Relaxed structures: Ga3As2Sb

In Ga3As2Sb, one Ga atom in 15 (next to 4 As) was replaced by Zn or In. All runs used one cell of 30 atoms, in which the atoms and the lattice relaxed.

Ga3As2Sb (I-4m2), relaxed in PBE (GPAW):
{"group": "I-4m2", "cell": {"a": 4.181, "c": 17.838}, "sites": [["As", "4f", 0, 0.5, 0.0795], ["Ga", "2a", 0, 0, 0], ["Ga", "4e", 0, 0, 0.341], ["Sb", "2d", 0, 0.5, 0.75]]}

Zn substituting for Ga (next to 4 As) in Ga3As2Sb (I-4m2), 1 in 15, relaxed in PBE (GPAW):
{"group": "I-4", "cell": {"a": 9.335, "c": 17.717}, "sites": [["As", "4f", 0, 0.5, 0.5798], ["As", "8g", 0.0993, 0.199, 0.078], ["As", "8g", 0.1018, 0.1995, 0.4205], ["Ga", "4e", 0, 0, 0.3408], ["Ga", "8g", 0.0976, 0.7003, 0.1582], ["Ga", "8g", 0.0996, 0.699, 0.4986], ["Ga", "8g", 0.103, 0.7014, 0.8418], ["Sb", "2c", 0, 0.5, 0.25], ["Sb", "8g", 0.0991, 0.1998, 0.751], ["Zn", "2a", 0, 0, 0]]}

In substituting for Ga (next to 4 As) in Ga3As2Sb (I-4m2), 1 in 15, relaxed in PBE (GPAW):
{"group": "I-4", "cell": {"a": 9.392, "c": 17.91}, "sites": [["As", "4f", 0, 0.5, 0.58], ["As", "8g", 0.1022, 0.1985, 0.4206], ["As", "8g", 0.1047, 0.2107, 0.0831], ["Ga", "4e", 0, 0, 0.3411], ["Ga", "8g", 0.0958, 0.7004, 0.5], ["Ga", "8g", 0.1016, 0.6981, 0.1598], ["Ga", "8g", 0.1027, 0.6978, 0.8399], ["In", "2a", 0, 0, 0], ["Sb", "2c", 0, 0.5, 0.25], ["Sb", "8g", 0.0979, 0.1988, 0.7511]]}
